Relaxed structures: NbWS2Te2

In NbWS2Te2, one Te atom in 8 (next to 3 W) was replaced by As or I. All runs used one cell of 24 atoms, in which the atoms and the lattice relaxed.

NbWS2Te2 (P3m1), relaxed in PBE+D3(BJ) (VASP):
{"group": "P3m1", "cell": {"a": 3.392, "c": 12.88}, "sites": [["Nb", "1c", "2/3", "1/3", 0.7227], ["S", "1b", "1/3", "2/3", 0.6099], ["S", "1c", "2/3", "1/3", 0.3879], ["Te", "1b", "1/3", "2/3", 0.877], ["Te", "1c", "2/3", "1/3", 0.1275], ["W", "1b", "1/3", "2/3", 0.2751]]}

As substituting for Te (next to 3 W) in NbWS2Te2 (P3m1), 1 in 8, relaxed in PBE+D3(BJ) (VASP):
{"group": "P3m1", "cell": {"a": 6.769, "c": 12.741}, "sites": [["As", "1a", 0, 0, 0.1369], ["Nb", "1a", 0, 0, 0.722], ["Nb", "3d", 0.5025, 0.0051, 0.722], ["S", "1a", 0, 0, 0.3913], ["S", "1b", "1/3", "2/3", 0.6103], ["S", "3d", 0.3319, 0.1659, 0.6075], ["S", "3d", 0.5, 0.0001, 0.386], ["Te", "1b", "1/3", "2/3", 0.8765], ["Te", "3d", 0.332, 0.166, 0.8798], ["Te", "3d", 0.5004, 0.0008, 0.1261], ["W", "1b", "1/3", "2/3", 0.2751], ["W", "3d", 0.3244, 0.1622, 0.2746]]}

I substituting for Te (next to 3 W) in NbWS2Te2 (P3m1), 1 in 8, relaxed in PBE+D3(BJ) (VASP) (doubtful):
{"group": "P3m1", "cell": {"a": 6.79, "c": 12.759}, "sites": [["I", "1a", 0, 0, 0.1215], ["Nb", "1a", 0, 0, 0.7236], ["Nb", "3d", 0.012, 0.506, 0.7261], ["S", "1a", 0, 0, 0.3862], ["S", "1b", "1/3", "2/3", 0.6067], ["S", "3d", 0.3385, 0.1692, 0.613], ["S", "3d", 0.5017, 0.0033, 0.3878], ["Te", "1b", "1/3", "2/3", 0.8845], ["Te", "3d", 0.0009, 0.5005, 0.1234], ["Te", "3d", 0.3321, 0.1661, 0.8783], ["W", "1b", "1/3", "2/3", 0.2737], ["W", "3d", 0.3342, 0.1671, 0.2727]]}
